Monoclinic Bi3Sb2S2 from first principles

This crystal was derived from Bi3Sb2Te2 (C2/m) by replacing Te by S.

Method
VASP relaxed the cell in r2SCAN, with PBE PAW potentials (S, Sb, Bi_d), a 450 eV cutoff, Gaussian smearing of 0.1 eV. A copy was also relaxed with PBEsol (VASP), the machine-learned potential PET-OMAD-S and BEEF-vdW (VASP).

Computing times, on virtual CPUs of a shared Intel Xeon server
Method | k-points | One run
r2SCAN (VASP) | 9×9×6 | 2.7 min on 12 CPUs
PBEsol (VASP) | 9×9×6 | 3.4 min on 6 CPUs
BEEF-vdW (VASP) | 9×9×6 | 2.6 min on 8 CPUs
PET-OMAD-S | n/a | under 1 s on 1 CPU
One run is the wall time to compute the 7-atom cell from scratch, at fixed geometry with those k-points, plus any analysis of its bands, orbitals and charges, which differs between methods.

The formation energy's elemental references include the S8 molecule. BEEF-vdW is a GGA with nonlocal correlation for dispersion forces, fitted with surface chemistry in mind. The density of states is a broadened average over interpolated bands, and can be 20% or more from the value at the Fermi level itself.

Structure
The crystal is monoclinic (C2/m). Its primitive cell in extended XYZ format, in Å:
7
Lattice="7.2764 -2.1187 -0.0141 7.2764 2.1187 -0.0141 -2.4441 0 6.9942" pbc="T T T"
Sb 0.224 0 3.174
Sb 11.885 0 3.792
S 5.372 0 0.01
S 6.737 0 6.956
Bi 0 0 0
Bi 3.54 0 2.035
Bi 8.569 0 4.931

Properties
Formation energy (eV/atom): r2SCAN gives −0.092, PBEsol gives −0.079, PET-OMAD-S gives −0.102, BEEF-vdW gives −0.108
Volume per atom (Å³): r2SCAN gives 30.79, PBEsol gives 29.51, PET-OMAD-S gives 29.54, BEEF-vdW gives 32.15
Density of states at E_F (states/eV per atom): r2SCAN gives 0.29, PBEsol gives 0.32, BEEF-vdW gives 0.33

It has no band gap in r2SCAN.

Stability
At 0 K, PET-OMAD-S finds almost no stiffness against one strain.